Relaxed structures: Rb2NbCl6

In Rb2NbCl6, every Nb atom was replaced by Ta or W. Each began in the structure of Rb2NbCl6, and the atoms and the lattice relaxed within its symmetry.

Rb2NbCl6 (Fm-3m), relaxed in LDA (Quantum ESPRESSO):
{"group": "Fm-3m", "cell": {"a": 9.63}, "sites": [["Cl", "24e", 0, 0, 0.2475], ["Nb", "4a", 0, 0, 0], ["Rb", "8c", 0.25, 0.25, 0.25]]}

Rb2TaCl6 (Fm-3m), relaxed in r2SCAN (our DFT code):
{"group": "Fm-3m", "cell": {"a": 10.059}, "sites": [["Cl", "24e", 0, 0, 0.2393], ["Rb", "8c", 0.25, 0.25, 0.25], ["Ta", "4a", 0, 0, 0]]}

Rb2TaCl6 (Fm-3m), relaxed in LDA (Quantum ESPRESSO):
{"group": "Fm-3m", "cell": {"a": 9.628}, "sites": [["Cl", "24e", 0, 0, 0.2469], ["Rb", "8c", 0.25, 0.25, 0.25], ["Ta", "4a", 0, 0, 0]]}

Rb2TaCl6 (Fm-3m), relaxed in r2SCAN+SOC (our DFT code):
{"group": "Fm-3m", "cell": {"a": 10.072}, "sites": [["Cl", "24e", 0, 0, 0.2391], ["Rb", "8c", 0.25, 0.25, 0.25], ["Ta", "4a", 0, 0, 0]]}

Rb2WCl6 (Fm-3m), relaxed in r2SCAN+SOC (our DFT code):
{"group": "Fm-3m", "cell": {"a": 9.996}, "sites": [["Cl", "24e", 0, 0, 0.2377], ["Rb", "8c", 0.25, 0.25, 0.25], ["W", "4a", 0, 0, 0]]}
